Relaxed structures: MgHg3S2Te2

Biaxial strain was applied to MgHg3S2Te2 in the (0001) plane. Positive strain is tensile. Indices refer to the conventional cell of the ordered crystal (R3m). The atoms and the rest of the lattice relaxed, so that the only stress is the imposed one.

MgHg3S2Te2 (R3m), relaxed in PBEsol+D3(BJ) (VASP):
{"group": "R3m", "cell": {"a": 4.31, "c": 42.564}, "sites": [["Hg", "3a", 0, 0, 0.2497], ["Hg", "3a", 0, 0, 0.5085], ["Hg", "3a", 0, 0, 0.9928], ["Mg", "3a", 0, 0, 0.7496], ["S", "3a", 0, 0, 0.3095], ["S", "3a", 0, 0, 0.5671], ["Te", "3a", 0, 0, 0.0585], ["Te", "3a", 0, 0, 0.8143]]}

MgHg3S2Te2 (R3m), relaxed in HSE06 (our DFT code):
{"group": "R3m", "cell": {"a": 4.393, "c": 43.18}, "sites": [["Hg", "3a", 0, 0, 0.25], ["Hg", "3a", 0, 0, 0.5075], ["Hg", "3a", 0, 0, 0.9935], ["Mg", "3a", 0, 0, 0.7497], ["S", "3a", 0, 0, 0.3095], ["S", "3a", 0, 0, 0.5664], ["Te", "3a", 0, 0, 0.059], ["Te", "3a", 0, 0, 0.8143]]}

MgHg3S2Te2 (R3m), relaxed in optB88-vdW (SIESTA):
{"group": "R3m", "cell": {"a": 4.448, "c": 43.402}, "sites": [["Hg", "3a", 0, 0, 0.2495], ["Hg", "3a", 0, 0, 0.5081], ["Hg", "3a", 0, 0, 0.9926], ["Mg", "3a", 0, 0, 0.7492], ["S", "3a", 0, 0, 0.3097], ["S", "3a", 0, 0, 0.5674], ["Te", "3a", 0, 0, 0.0591], ["Te", "3a", 0, 0, 0.8144]]}

MgHg3S2Te2 (R3m), -2% biaxial strain in the (0001) plane, relaxed in r2SCAN (our DFT code):
{"group": "R3m", "cell": {"a": 4.314, "c": 43.897}, "sites": [["Hg", "3a", 0, 0, 0.2505], ["Hg", "3a", 0, 0, 0.5088], ["Hg", "3a", 0, 0, 0.9937], ["Mg", "3a", 0, 0, 0.7498], ["S", "3a", 0, 0, 0.309], ["S", "3a", 0, 0, 0.5662], ["Te", "3a", 0, 0, 0.0583], ["Te", "3a", 0, 0, 0.8136]]}

MgHg3S2Te2 (R3m), -2% biaxial strain in the (0001) plane, relaxed in PBEsol (our DFT code):
{"group": "R3m", "cell": {"a": 4.267, "c": 43.743}, "sites": [["Hg", "3a", 0, 0, 0.2506], ["Hg", "3a", 0, 0, 0.5093], ["Hg", "3a", 0, 0, 0.9934], ["Mg", "3a", 0, 0, 0.75], ["S", "3a", 0, 0, 0.3088], ["S", "3a", 0, 0, 0.5663], ["Te", "3a", 0, 0, 0.0577], ["Te", "3a", 0, 0, 0.8139]]}

MgHg3S2Te2 (R3m), -2% biaxial strain in the (0001) plane, relaxed in PBEsol+D3(BJ) (VASP):
{"group": "R3m", "cell": {"a": 4.223, "c": 43.377}, "sites": [["Hg", "3a", 0, 0, 0.0064], ["Hg", "3a", 0, 0, 0.4907], ["Hg", "3a", 0, 0, 0.7494], ["Mg", "3a", 0, 0, 0.2499], ["S", "3a", 0, 0, 0.4336], ["S", "3a", 0, 0, 0.6911], ["Te", "3a", 0, 0, 0.1865], ["Te", "3a", 0, 0, 0.9423]]}

MgHg3S2Te2 (R3m), -2% biaxial strain in the (0001) plane, relaxed in HSE06 (our DFT code):
{"group": "R3m", "cell": {"a": 4.305, "c": 43.842}, "sites": [["Hg", "3a", 0, 0, 0.0059], ["Hg", "3a", 0, 0, 0.4918], ["Hg", "3a", 0, 0, 0.7495], ["Mg", "3a", 0, 0, 0.2498], ["S", "3a", 0, 0, 0.4341], ["S", "3a", 0, 0, 0.691], ["Te", "3a", 0, 0, 0.1863], ["Te", "3a", 0, 0, 0.9417]]}

MgHg3S2Te2 (R3m), -1% biaxial strain in the (0001) plane, relaxed in r2SCAN (our DFT code):
{"group": "R3m", "cell": {"a": 4.358, "c": 43.511}, "sites": [["Hg", "3a", 0, 0, 0.2501], ["Hg", "3a", 0, 0, 0.5083], ["Hg", "3a", 0, 0, 0.9934], ["Mg", "3a", 0, 0, 0.7496], ["S", "3a", 0, 0, 0.3093], ["S", "3a", 0, 0, 0.5665], ["Te", "3a", 0, 0, 0.0587], ["Te", "3a", 0, 0, 0.814]]}

MgHg3S2Te2 (R3m), -1% biaxial strain in the (0001) plane, relaxed in PBEsol (our DFT code):
{"group": "R3m", "cell": {"a": 4.311, "c": 43.371}, "sites": [["Hg", "3a", 0, 0, 0.0069], ["Hg", "3a", 0, 0, 0.4911], ["Hg", "3a", 0, 0, 0.7498], ["Mg", "3a", 0, 0, 0.2502], ["S", "3a", 0, 0, 0.4334], ["S", "3a", 0, 0, 0.6909], ["Te", "3a", 0, 0, 0.1857], ["Te", "3a", 0, 0, 0.9419]]}

MgHg3S2Te2 (R3m), -1% biaxial strain in the (0001) plane, relaxed in PBEsol+D3(BJ) (VASP):
{"group": "R3m", "cell": {"a": 4.266, "c": 42.972}, "sites": [["Hg", "3a", 0, 0, 0.2501], ["Hg", "3a", 0, 0, 0.5089], ["Hg", "3a", 0, 0, 0.9932], ["Mg", "3a", 0, 0, 0.7499], ["S", "3a", 0, 0, 0.3092], ["S", "3a", 0, 0, 0.5667], ["Te", "3a", 0, 0, 0.0581], ["Te", "3a", 0, 0, 0.814]]}

MgHg3S2Te2 (R3m), -1% biaxial strain in the (0001) plane, relaxed in HSE06 (our DFT code):
{"group": "R3m", "cell": {"a": 4.349, "c": 43.508}, "sites": [["Hg", "3a", 0, 0, 0.0062], ["Hg", "3a", 0, 0, 0.4921], ["Hg", "3a", 0, 0, 0.7498], ["Mg", "3a", 0, 0, 0.2501], ["S", "3a", 0, 0, 0.4338], ["S", "3a", 0, 0, 0.6907], ["Te", "3a", 0, 0, 0.186], ["Te", "3a", 0, 0, 0.9413]]}

MgHg3S2Te2 (R3m), +1% biaxial strain in the (0001) plane, relaxed in r2SCAN (our DFT code):
{"group": "R3m", "cell": {"a": 4.446, "c": 42.778}, "sites": [["Hg", "3a", 0, 0, 0.2495], ["Hg", "3a", 0, 0, 0.5075], ["Hg", "3a", 0, 0, 0.9929], ["Mg", "3a", 0, 0, 0.7491], ["S", "3a", 0, 0, 0.3098], ["S", "3a", 0, 0, 0.567], ["Te", "3a", 0, 0, 0.0595], ["Te", "3a", 0, 0, 0.8147]]}

MgHg3S2Te2 (R3m), +1% biaxial strain in the (0001) plane, relaxed in PBEsol (our DFT code):
{"group": "R3m", "cell": {"a": 4.398, "c": 42.634}, "sites": [["Hg", "3a", 0, 0, 0.0074], ["Hg", "3a", 0, 0, 0.492], ["Hg", "3a", 0, 0, 0.7504], ["Mg", "3a", 0, 0, 0.2507], ["S", "3a", 0, 0, 0.4329], ["S", "3a", 0, 0, 0.6904], ["Te", "3a", 0, 0, 0.1851], ["Te", "3a", 0, 0, 0.9411]]}

MgHg3S2Te2 (R3m), +1% biaxial strain in the (0001) plane, relaxed in PBEsol+D3(BJ) (VASP):
{"group": "R3m", "cell": {"a": 4.353, "c": 42.172}, "sites": [["Hg", "3a", 0, 0, 0.2493], ["Hg", "3a", 0, 0, 0.508], ["Hg", "3a", 0, 0, 0.9925], ["Mg", "3a", 0, 0, 0.7493], ["S", "3a", 0, 0, 0.3097], ["S", "3a", 0, 0, 0.5674], ["Te", "3a", 0, 0, 0.059], ["Te", "3a", 0, 0, 0.8147]]}

MgHg3S2Te2 (R3m), +1% biaxial strain in the (0001) plane, relaxed in HSE06 (our DFT code):
{"group": "R3m", "cell": {"a": 4.436, "c": 42.845}, "sites": [["Hg", "3a", 0, 0, 0.2497], ["Hg", "3a", 0, 0, 0.5072], ["Hg", "3a", 0, 0, 0.9933], ["Mg", "3a", 0, 0, 0.7494], ["S", "3a", 0, 0, 0.3097], ["S", "3a", 0, 0, 0.5667], ["Te", "3a", 0, 0, 0.0594], ["Te", "3a", 0, 0, 0.8146]]}

MgHg3S2Te2 (R3m), +2% biaxial strain in the (0001) plane, relaxed in r2SCAN (our DFT code):
{"group": "R3m", "cell": {"a": 4.49, "c": 42.429}, "sites": [["Hg", "3a", 0, 0, 0.2492], ["Hg", "3a", 0, 0, 0.5071], ["Hg", "3a", 0, 0, 0.9927], ["Mg", "3a", 0, 0, 0.7489], ["S", "3a", 0, 0, 0.31], ["S", "3a", 0, 0, 0.5673], ["Te", "3a", 0, 0, 0.0599], ["Te", "3a", 0, 0, 0.815]]}

MgHg3S2Te2 (R3m), +2% biaxial strain in the (0001) plane, relaxed in PBEsol (our DFT code):
{"group": "R3m", "cell": {"a": 4.442, "c": 42.282}, "sites": [["Hg", "3a", 0, 0, 0.2493], ["Hg", "3a", 0, 0, 0.5075], ["Hg", "3a", 0, 0, 0.9924], ["Mg", "3a", 0, 0, 0.7491], ["S", "3a", 0, 0, 0.3098], ["S", "3a", 0, 0, 0.5673], ["Te", "3a", 0, 0, 0.0593], ["Te", "3a", 0, 0, 0.8152]]}

MgHg3S2Te2 (R3m), +2% biaxial strain in the (0001) plane, relaxed in PBEsol+D3(BJ) (VASP):
{"group": "R3m", "cell": {"a": 4.396, "c": 41.78}, "sites": [["Hg", "3a", 0, 0, 0.0077], ["Hg", "3a", 0, 0, 0.4925], ["Hg", "3a", 0, 0, 0.751], ["Mg", "3a", 0, 0, 0.251], ["S", "3a", 0, 0, 0.4323], ["S", "3a", 0, 0, 0.69], ["Te", "3a", 0, 0, 0.185], ["Te", "3a", 0, 0, 0.9406]]}

MgHg3S2Te2 (R3m), +2% biaxial strain in the (0001) plane, relaxed in vdW-DF2 (VASP):
{"group": "R3m", "cell": {"a": 4.678, "c": 44.037}, "sites": [["Hg", "3a", 0, 0, 0.2495], ["Hg", "3a", 0, 0, 0.5063], ["Hg", "3a", 0, 0, 0.9939], ["Mg", "3a", 0, 0, 0.7482], ["S", "3a", 0, 0, 0.3105], ["S", "3a", 0, 0, 0.5667], ["Te", "3a", 0, 0, 0.0618], ["Te", "3a", 0, 0, 0.8132]]}

MgHg3S2Te2 (R3m), +2% biaxial strain in the (0001) plane, relaxed in HSE06 (our DFT code):
{"group": "R3m", "cell": {"a": 4.48, "c": 42.492}, "sites": [["Hg", "3a", 0, 0, 0.2495], ["Hg", "3a", 0, 0, 0.5067], ["Hg", "3a", 0, 0, 0.9932], ["Mg", "3a", 0, 0, 0.7492], ["S", "3a", 0, 0, 0.31], ["S", "3a", 0, 0, 0.5668], ["Te", "3a", 0, 0, 0.0598], ["Te", "3a", 0, 0, 0.8149]]}

MgHg3S2Te2 (R3m), +2% biaxial strain in the (0001) plane, relaxed in optB88-vdW (SIESTA):
{"group": "R3m", "cell": {"a": 4.537, "c": 42.529}, "sites": [["Hg", "3a", 0, 0, 0.2488], ["Hg", "3a", 0, 0, 0.5073], ["Hg", "3a", 0, 0, 0.9917], ["Mg", "3a", 0, 0, 0.7487], ["S", "3a", 0, 0, 0.3103], ["S", "3a", 0, 0, 0.5682], ["Te", "3a", 0, 0, 0.0599], ["Te", "3a", 0, 0, 0.8152]]}

MgHg3S2Te2 (R3m), +2% biaxial strain in the (0001) plane, other dimensions held, relaxed in r2SCAN (our DFT code):
{"group": "R3m", "cell": {"a": 4.49, "c": 43.137}, "sites": [["Hg", "3a", 0, 0, 0.2496], ["Hg", "3a", 0, 0, 0.5073], ["Hg", "3a", 0, 0, 0.993], ["Mg", "3a", 0, 0, 0.7491], ["S", "3a", 0, 0, 0.3097], ["S", "3a", 0, 0, 0.5668], ["Te", "3a", 0, 0, 0.0596], ["Te", "3a", 0, 0, 0.8148]]}

MgHg3S2Te2 (R3m), +2% biaxial strain in the (0001) plane, other dimensions held, relaxed in PBEsol (our DFT code):
{"group": "R3m", "cell": {"a": 4.442, "c": 43.001}, "sites": [["Hg", "3a", 0, 0, 0.2497], ["Hg", "3a", 0, 0, 0.5078], ["Hg", "3a", 0, 0, 0.9928], ["Mg", "3a", 0, 0, 0.7493], ["S", "3a", 0, 0, 0.3095], ["S", "3a", 0, 0, 0.5668], ["Te", "3a", 0, 0, 0.059], ["Te", "3a", 0, 0, 0.8151]]}

MgHg3S2Te2 (R3m), +2% biaxial strain in the (0001) plane, other dimensions held, relaxed in PBEsol+D3(BJ) (VASP):
{"group": "R3m", "cell": {"a": 4.396, "c": 42.566}, "sites": [["Hg", "3a", 0, 0, 0.0073], ["Hg", "3a", 0, 0, 0.4922], ["Hg", "3a", 0, 0, 0.7505], ["Mg", "3a", 0, 0, 0.2507], ["S", "3a", 0, 0, 0.4329], ["S", "3a", 0, 0, 0.6904], ["Te", "3a", 0, 0, 0.1851], ["Te", "3a", 0, 0, 0.941]]}

MgHg3S2Te2 (R3m), +2% biaxial strain in the (0001) plane, other dimensions held, relaxed in HSE06 (our DFT code):
{"group": "R3m", "cell": {"a": 4.48, "c": 43.181}, "sites": [["Hg", "3a", 0, 0, 0.2498], ["Hg", "3a", 0, 0, 0.5071], ["Hg", "3a", 0, 0, 0.9934], ["Mg", "3a", 0, 0, 0.7494], ["S", "3a", 0, 0, 0.3097], ["S", "3a", 0, 0, 0.5664], ["Te", "3a", 0, 0, 0.0595], ["Te", "3a", 0, 0, 0.8147]]}
